Relaxed structures: NiAl

Films of NiAl with (110) faces were cut to different thicknesses. Each has the bulk's composition, and bare surfaces. The in-plane lattice was held at the bulk's, and all atoms relaxed.

The (110) surface of NiAl (Pm-3m), 8.1 Å film, relaxed in PBEsol (VASP):
8
Lattice="2.8619 0 0 0 4.0474 0 0 0 19.0801" pbc="T T F"
Al 0 2.024 6.429
Ni 1.431 0 6.61
Al 0 0 8.521
Ni 1.431 2.024 8.555
Ni 1.431 0 10.525
Al 0 2.024 10.559
Ni 1.431 2.024 12.47
Al 0 0 12.651

The (110) surface of NiAl (Pm-3m), 12.2 Å film, relaxed in PBEsol (VASP):
12
Lattice="2.8619 0 0 0 4.0474 0 0 0 23.1335" pbc="T T F"
Al 0 2.024 6.42
Ni 1.431 0 6.615
Al 0 0 8.529
Ni 1.431 2.024 8.541
Ni 1.431 0 10.543
Al 0 2.024 10.56
Al 0 0 12.573
Ni 1.431 2.024 12.591
Ni 1.431 0 14.593
Al 0 2.024 14.604
Ni 1.431 2.024 16.519
Al 0 0 16.714
